Relaxed structures: Ti2BiSb3

In Ti2BiSb3, every Ti atom was replaced by Mn, Zr or Hf. Each began in the structure of Ti2BiSb3, and the atoms and the lattice relaxed within its symmetry.

Mn2BiSb3 (Fmm2), spin-polarized, relaxed in PBEsol (VASP):
{"group": "Fmm2", "cell": {"a": 5.578, "b": 9.525, "c": 9.346}, "sites": [["Bi", "4a", 0, 0, 0.0938], ["Mn", "8b", 0.25, 0.25, 0.4986], ["Sb", "4a", 0, 0, 0.4157], ["Sb", "8c", 0, 0.1606, 0.7514]]}

Zr2BiSb3 (Fmm2), relaxed in PBEsol (VASP):
{"group": "Fmm2", "cell": {"a": 6.146, "b": 9.773, "c": 9.628}, "sites": [["Bi", "4a", 0, 0, 0.8964], ["Sb", "4a", 0, 0, 0.5937], ["Sb", "8c", 0, 0.1479, 0.2499], ["Zr", "8b", 0.25, 0.25, 0.0002]]}

Hf2BiSb3 (Fmm2), relaxed in PBEsol (VASP):
{"group": "Fmm2", "cell": {"a": 6.057, "b": 9.762, "c": 9.608}, "sites": [["Bi", "4a", 0, 0, 0.8967], ["Hf", "8b", 0.25, 0.25, 0.0003], ["Sb", "4a", 0, 0, 0.5936], ["Sb", "8c", 0, 0.1483, 0.2498]]}

Mn2BiSb3 (Fmm2), held on the lattice of Ti2BiSb3, spin-polarized, relaxed in r2SCAN (VASP):
{"group": "Fmm2", "cell": {"a": 5.838, "b": 9.643, "c": 9.527}, "sites": [["Bi", "4a", 0, 0, 0.9029], ["Mn", "8b", 0.25, 0.25, 0.0012], ["Sb", "4a", 0, 0, 0.5867], ["Sb", "8c", 0, 0.1553, 0.2491]]}

Mn2BiSb3 (Fmm2), held on the lattice of Ti2BiSb3, spin-polarized, relaxed in PBEsol (VASP):
{"group": "Fmm2", "cell": {"a": 5.745, "b": 9.55, "c": 9.444}, "sites": [["Bi", "4a", 0, 0, 0.9063], ["Mn", "8b", 0.25, 0.25, 0.0015], ["Sb", "4a", 0, 0, 0.5841], ["Sb", "8c", 0, 0.1606, 0.2486]]}
